Relaxed structures: NaFeAs

Films of NaFeAs with (100) faces were cut to different thicknesses. Each has the bulk's composition, and bare surfaces. Indices refer to the conventional cell of the ordered crystal (P4/nmm). The in-plane lattice was held at the bulk's, and all atoms relaxed.

NaFeAs (P4/nmm), relaxed in PBE (GPAW) (doubtful):
{"group": "P4/nmm", "origin": 2, "cell": {"a": 3.928, "c": 6.914}, "sites": [["As", "2c", 0.25, 0.25, 0.8131], ["Fe", "2a", 0.25, 0.75, 0], ["Na", "2c", 0.25, 0.25, 0.3467]]}

The (100) surface of NaFeAs (P4/nmm), 3.9 Å film, spin-polarized, relaxed in PBE (GPAW):
6
Lattice="3.9286 0 0 0 6.9131 0 0 0 14.9647" pbc="T T F"
Na 0 2.413 6.261
As 0 5.46 6.458
Fe 1.964 6.746 6.771
Fe 0 0.167 8.193
As 1.964 1.453 8.507
Na 1.964 4.5 8.703

The (100) surface of NaFeAs (P4/nmm), 5.9 Å film, spin-polarized, relaxed in PBE (GPAW):
9
Lattice="3.9286 0 0 0 6.9131 0 0 0 16.9294" pbc="T T F"
Na 0 2.229 6.11
As 0 5.711 6.368
Fe 1.964 6.813 6.891
Fe 0 0.076 8.465
As 1.964 1.643 8.465
Na 1.964 4.454 8.465
Fe 1.964 6.813 10.038
As 0 5.711 10.561
Na 0 2.229 10.82

The (100) surface of NaFeAs (P4/nmm), 7.9 Å film, spin-polarized, relaxed in PBE (GPAW):
12
Lattice="3.9286 0 0 0 6.9131 0 0 0 18.8941" pbc="T T F"
Na 0 2.088 6.055
As 0 5.724 6.373
Fe 1.964 6.824 6.897
Na 1.964 4.386 8.293
Fe 0 0.051 8.486
As 1.964 1.461 8.618
As 0 5.452 10.276
Fe 1.964 6.862 10.408
Na 0 2.527 10.601
Fe 0 0.089 11.998
As 1.964 1.189 12.521
Na 1.964 4.825 12.839

The (100) surface of NaFeAs (P4/nmm), 9.8 Å film, relaxed in PBE (GPAW) (doubtful):
15
Lattice="3.9286 0 0 0 6.9131 0 0 0 20.8588" pbc="T T F"
Na 0 2.19 6.059
As 0 5.739 6.425
Fe 1.964 6.861 6.749
Na 1.964 4.478 8.373
Fe 0 0.024 8.476
As 1.964 1.395 8.519
Fe 1.964 0.025 10.429
Na 0 2.471 10.429
As 0 5.635 10.429
As 1.964 1.395 12.34
Fe 0 0.024 12.383
Na 1.964 4.478 12.485
Fe 1.964 6.861 14.11
As 0 5.739 14.433
Na 0 2.19 14.8
